Relaxed structures: TiSb2

The outermost plane of Sb on both faces of a (101) film of TiSb2 was replaced by Al, Sn or Pb. The film has 15 atoms in its cell. They relaxed, at the in-plane lattice that an earlier step gave it.

A (101) film of TiSb2, about 11 Å thick, relaxed in PBEsol:
15
Lattice="5.4932 0.0002 0 -1.4826 5.2893 0 0 0 22.4957" pbc="T T F"
Sb 2.149 1.214 6.547
Ti 0.901 3.617 7.009
Sb 3.577 4.238 7.226
Sb 4.938 1.648 8.494
Ti 2.204 2.488 9.141
Sb 0.738 4.931 9.516
Sb 3.753 4.216 10.83
Ti 3.723 1.375 11.248
Sb 0.957 2.171 11.666
Sb 0.976 4.75 12.98
Ti 5.204 0.213 13.354
Sb 3.658 2.619 14.002
Sb 1.025 2.008 15.27
Ti -0.333 4.552 15.487
Sb 2.51 5.106 15.948

A (101) film of TiSb2, about 11 Å thick, relaxed in r2SCAN:
15
Lattice="5.4932 0.0002 0 -1.4826 5.2893 0 0 0 22.4957" pbc="T T F"
Sb 2.011 1.304 6.356
Ti 0.857 3.702 6.926
Sb 3.538 4.26 7.117
Sb 4.91 1.675 8.388
Ti 2.169 2.475 9.073
Sb 0.72 4.931 9.502
Sb 3.747 4.229 10.808
Ti 3.731 1.386 11.248
Sb 0.97 2.169 11.688
Sb 0.982 4.733 12.993
Ti 5.201 0.176 13.423
Sb 3.691 2.6 14.108
Sb 1.057 1.976 15.379
Ti -0.239 4.534 15.57
Sb 2.633 4.997 16.14

A (101) film of TiSb2, about 11 Å thick, with Al for the outermost Sb, relaxed in PBEsol:
15
Lattice="5.4932 0.0002 0 -1.4826 5.2893 0 0 0 22.401" pbc="T T F"
Al 2.189 0.969 6.877
Ti 0.873 3.55 6.978
Sb 3.513 4.19 7.009
Sb 4.939 1.704 8.457
Ti 2.229 2.569 9.13
Sb 0.761 4.996 9.423
Sb 3.809 4.283 10.751
Ti 3.77 1.438 11.201
Sb 1.006 2.243 11.65
Sb 1.033 4.79 12.978
Ti 5.275 0.259 13.271
Sb 3.711 2.635 13.944
Sb 0.996 1.933 15.392
Ti -0.39 4.507 15.423
Al 2.263 5.078 15.524

A (101) film of TiSb2, about 11 Å thick, with Al for the outermost Sb, relaxed in r2SCAN:
15
Lattice="5.4932 0.0002 0 -1.4826 5.2893 0 0 0 22.401" pbc="T T F"
Al 2.137 0.978 6.83
Ti 0.859 3.564 6.9
Sb 3.499 4.173 6.898
Sb 4.907 1.726 8.354
Ti 2.214 2.585 9.099
Sb 0.746 5.018 9.383
Sb 3.822 4.302 10.735
Ti 3.783 1.455 11.201
Sb 1.021 2.261 11.666
Sb 1.058 4.782 13.018
Ti 5.294 0.249 13.302
Sb 3.74 2.61 14.047
Sb 0.984 1.915 15.503
Ti -0.372 4.498 15.501
Al 2.286 5.03 15.571

A (101) film of TiSb2, about 11 Å thick, with Sn for the outermost Sb, relaxed in PBEsol:
15
Lattice="5.4932 0.0002 0 -1.4826 5.2893 0 0 0 22.401" pbc="T T F"
Sn 2.121 1.072 6.604
Ti 0.878 3.578 6.979
Sb 3.533 4.19 7.094
Sb 4.935 1.693 8.449
Ti 2.219 2.556 9.135
Sb 0.758 4.985 9.44
Sb 3.797 4.26 10.769
Ti 3.755 1.418 11.201
Sb 0.987 2.225 11.632
Sb 1.023 4.784 12.961
Ti 5.265 0.246 13.266
Sb 3.702 2.628 13.952
Sb 0.991 1.952 15.307
Ti -0.365 4.52 15.422
Sn 2.381 5.04 15.797

A (101) film of TiSb2, about 11 Å thick, with Sn for the outermost Sb, relaxed in r2SCAN:
15
Lattice="5.4932 0.0002 0 -1.4826 5.2893 0 0 0 22.401" pbc="T T F"
Sn 2.032 1.104 6.482
Ti 0.857 3.609 6.904
Sb 3.509 4.182 6.984
Sb 4.903 1.721 8.346
Ti 2.197 2.565 9.094
Sb 0.739 5.006 9.403
Sb 3.807 4.28 10.756
Ti 3.767 1.434 11.201
Sb 1.004 2.241 11.645
Sb 1.049 4.772 12.998
Ti 5.28 0.227 13.307
Sb 3.737 2.605 14.055
Sb 0.99 1.927 15.417
Ti -0.328 4.508 15.497
Sn 2.436 4.964 15.919

A (101) film of TiSb2, about 11 Å thick, with Pb for the outermost Sb, relaxed in PBEsol:
15
Lattice="5.4932 0.0002 0 -1.4826 5.2893 0 0 0 22.401" pbc="T T F"
Pb 2.096 1.083 6.451
Ti 0.872 3.589 6.99
Sb 3.526 4.18 7.096
Sb 4.951 1.697 8.469
Ti 2.222 2.551 9.134
Sb 0.758 4.988 9.437
Sb 3.798 4.259 10.769
Ti 3.753 1.415 11.201
Sb 0.986 2.226 11.632
Sb 1.025 4.785 12.964
Ti 5.26 0.248 13.267
Sb 3.701 2.645 13.932
Sb 0.983 1.943 15.305
Ti -0.352 4.517 15.411
Pb 2.398 5.019 15.95

A (101) film of TiSb2, about 11 Å thick, with Pb for the outermost Sb, relaxed in r2SCAN:
15
Lattice="5.4932 0.0002 0 -1.4826 5.2893 0 0 0 22.401" pbc="T T F"
Pb 1.988 1.128 6.29
Ti 0.848 3.638 6.913
Sb 3.499 4.17 6.98
Sb 4.921 1.727 8.364
Ti 2.201 2.554 9.089
Sb 0.739 5.007 9.403
Sb 3.808 4.278 10.758
Ti 3.765 1.43 11.201
Sb 1.001 2.241 11.643
Sb 1.049 4.772 12.998
Ti 5.268 0.228 13.312
Sb 3.738 2.624 14.037
Sb 0.981 1.914 15.421
Ti -0.298 4.507 15.488
Pb 2.471 4.928 16.111
